Computed properties of CuAgMnSbS4 (I-4)

This crystal was modelled from Cu2MnSbS4 (I-42m) by replacing 50% of the Cu by Ag in an ordered pattern.

Our DFT code relaxed the cell in r2SCAN, with our DFT code's soft PAW datasets, plane waves to 500 eV, Gaussian smearing of 0.1 eV. A copy was also relaxed with the hybrid HSE06 (our DFT code) and PBEsol (our DFT code).

Computing times, on virtual CPUs of a shared AMD EPYC server
Method | k-points | One run
r2SCAN (our DFT code) | 9×9×9 | 3.7 min on 2 CPUs
PBEsol (our DFT code) | 9×9×9 | 3.1 min on 1 CPU
r2SCAN+rVV10 (VASP) | 9×9×9 | not given
rMS-RPBEl (VASP) | 9×9×9 | not given
HSE06 (our DFT code) | 7×7×7 | 70 s on 16 CPUs
PBEsol+DMFT (w2dynamics) | 6×6×6 | not given
One run is the wall time to compute the 8-atom cell from scratch, at fixed geometry with those k-points, plus any analysis of its bands, orbitals and charges, which differs between methods. DMFT's k-points and times are for primitive cells, which can have fewer atoms, and one run covers its bands and all the iterations of its loop.

A machine-learned potential finds that this structure, once disturbed, distorts and gains at least 8 meV per atom. r2SCAN tends to overstate a metal's moments. The formation energy's elemental references include antiferromagnetic fcc Mn and the S8 molecule. HSE06 tends to make a metal's bands too wide and its moments too large, so a GGA is often nearer to measurement. The density of states is a broadened average over interpolated bands, and can be 20% or more from the value at the Fermi level itself. Bulk CuAgMnSbS4 was computed with parallel spins. At its relaxed geometry under PBEsol, the lower of two antiparallel starts ends about 90 meV per magnetic atom higher, and no other order was tried.

Formation energy (eV/atom): r2SCAN gives −0.425, HSE06 gives −0.412, PBEsol gives −0.255
Spin moment per atom (μB): r2SCAN gives 0.51, HSE06 gives 0.50, PBEsol gives 0.50
Volume per atom (Å³): r2SCAN gives 22.28, HSE06 gives 22.80, PBEsol gives 21.16
Density of states within 0.4 eV of E_F (states/eV per atom): r2SCAN gives 0.27, HSE06 gives 0.10, PBEsol gives 0.31

It has no band gap in r2SCAN. It has none in HSE06 either. Dynamical mean-field theory (PBEsol+DMFT in w2dynamics; U = 6 eV and J = 0.76 eV on Mn d; a static U of 3 eV on S p and 2 eV on Sb p) describes the paramagnet at 600 K. Such results depend on U and J, and some true Mott insulators stay metals. The paramagnet is a metal whose carriers scatter off the localised d electrons of Mn, so no mass enhancement is given. It has unscreened d moments of up to 4.3 μB.

At 0 K, r2SCAN finds no imaginary vibration at the zone centre, though PBEsol finds it unstable against strain.

Tetragonal, I-4 (No. 82), with a = 5.685 Å, c = 11.030 Å
S 8g (0.244, 0.283, 0.3708)
Mn 2a (0, 0, 0)
Ag 2d (1/2, 0, 1/4)
Cu 2c (0, 1/2, 1/4)
Sb 2b (0, 0, 1/2)